Crystal record: Sr4Ca6PdIr3 (P1)

This crystal was derived from Sr2Ca3Pt2 (C2/m) by replacing Pt by Ir, then replacing 25% of the Ir by Pd in an ordered pattern.

Method
Structure relaxed by r2SCAN in our DFT code. Also run on that structure: the hybrid HSE06 (our DFT code). Relaxed separately: PBEsol (our DFT code) and the machine-learned potential PET-MAD-S 1.6.

Computing times, on virtual CPUs of a shared AMD EPYC server
Method | k-points | One run
r2SCAN (our DFT code) | 5×4×4 | 2.2 min on 2 CPUs
r2SCAN (VASP) | 5×4×4 | not given
PBEsol (our DFT code) | 5×4×4 | 2.5 min on 1 CPU
r2SCAN+D3(BJ)+SOC (our DFT code) | 5×4×4 | 2.5 min on 6 CPUs
HSE06 (our DFT code) | 5×4×4 | 1.9 min on 8 CPUs
PET-MAD-S 1.6 | n/a | under 1 s on 1 CPU
One run is the wall time to compute the 14-atom cell from scratch, at fixed geometry with those k-points, plus any analysis of its bands, orbitals and charges, which differs between methods.

HSE06 tends to make a metal's bands too wide and its moments too large, so a GGA is often nearer to measurement. The density of states is a broadened average over interpolated bands, and can be 20% or more from the value at the Fermi level itself.

Structure
Triclinic, P1 (No. 1), with a = 6.507 Å, b = 8.519 Å, c = 8.767 Å, α = 104.0°, β = 102.1°, γ = 109.2°
Ca (0.999, 0.985, 0.004), (0.998, 0.516, 0.005), (0.154, 0.144, 0.421), (0.164, 0.648, 0.426), (0.840, 0.842, 0.568), (0.838, 0.362, 0.567)
Sr (0.527, 0.933, 0.196), (0.516, 0.425, 0.194), (0.493, 0.072, 0.811), (0.482, 0.576, 0.809)
Pd (0.095, 0.219, 0.783)
Ir (0.115, 0.724, 0.778), (0.883, 0.775, 0.223), (0.896, 0.278, 0.214)

Properties
Method | Formation energy (eV/atom) | Volume per atom (Å³) | Bulk modulus (GPa) | Density of states within 0.4 eV of E_F (states/eV per atom)
r2SCAN | −0.301 | 30.17 | n/a | 0.46
HSE06 | n/a | n/a | n/a | 0.40
PBEsol | −0.254 | 28.88 | n/a | 0.47
PET-MAD-S 1.6 | −0.304 | 29.97 | 32 | n/a

It has no band gap in r2SCAN. It has none in HSE06 either.

Stability
At 0 K, PET-MAD-S 1.6 finds no imaginary vibration in a supercell of 28 atoms. Its r2SCAN energy of mixing from Sr2Ca3Ir2 and Sr2Ca3Pd2 in the C2/m structure is −9 meV/atom.